Sc4PdAu2Ga (R-3m)

The starting structure is a calculated one from the Alexandria database (agm004801137).

Method
r2SCAN: meta-GGA DFT (our DFT code), gave the structure
HSE06: hybrid DFT (our DFT code), relaxed for itself
PBEsol: plane-wave DFT (our DFT code), relaxed for itself

Computing times, on virtual CPUs of a shared AMD EPYC server
Method | k-points | One run
r2SCAN (our DFT code) | 10×10×10 | 2.2 min on 1 CPU
PBEsol (our DFT code) | 10×10×10 | 78 s on 1 CPU
LAK (VASP) | 10×10×10 | not given
r2SCAN-L (VASP) | 10×10×10 | not given
HSE06 (our DFT code) | 8×8×8 | 49 s on 12 CPUs
HSE12s (our DFT code) | 8×8×8 | 47 s on 12 CPUs
PBEsol+DMFT (w2dynamics) | 8×8×8 | not given
One run is the wall time to compute the 8-atom cell from scratch, at fixed geometry with those k-points, plus any analysis of its bands, orbitals and charges, which differs between methods. DMFT's k-points and times are for primitive cells, which can have fewer atoms, and one run covers its bands and all the iterations of its loop.

HSE06 tends to make a metal's bands too wide and its moments too large, so a GGA is often nearer to measurement. The density of states is a broadened average over interpolated bands, and can be 20% or more from the value at the Fermi level itself.

Structure
The crystal is trigonal (R-3m). Its primitive cell in JSON:
{"lattice_angstrom": [[-4.7469, 0.0, 0.0], [2.3735, -4.1109, 0.0], [2.3735, 1.3703, 7.7439]], "species": ["Sc", "Sc", "Sc", "Sc", "Ga", "Pd", "Au", "Au"], "fractional": [[0.2451, 0.1225, 0.3676], [0.7549, 0.8775, 0.6324], [0.7461, 0.3731, 0.1192], [0.2539, 0.6269, 0.8808], [0.0, 0.5, 0.5], [0.0, 0.0, 0.0], [0.4927, 0.2463, 0.739], [0.5073, 0.7537, 0.261]]}

Stability
At 0 K, PBEsol finds no imaginary vibration at the zone centre, though the machine-learned potential MACE-MPA-0 finds a vibration that is very soft or unstable.

Properties
Property | r2SCAN | HSE06 | PBEsol
Formation energy (eV/atom) | −0.839 | −0.860 | −0.801
Volume per atom (Å³) | 18.89 | 19.04 | 18.42
Bulk modulus (GPa) | 109 | n/a | 110
Density of states at E_F (states/eV per atom) | 0.62 | 0.50 | 0.73
Shear modulus (GPa) | 40 | n/a | 39

It has no band gap in r2SCAN, and the states at the Fermi level are mainly Sc d. It has none in HSE06 or HSE12s either. The machine-learned potential MACE-MPA-0 disagrees on the bulk modulus, giving 81 GPa. Dynamical mean-field theory (PBEsol+DMFT in w2dynamics; U = 5.1 eV and J = 0.7 eV on Pd d) describes the paramagnet at 600 K. Such results depend on U and J. The paramagnet is a Fermi liquid. It has a mass enhancement of 1.0 and no large unscreened d moment.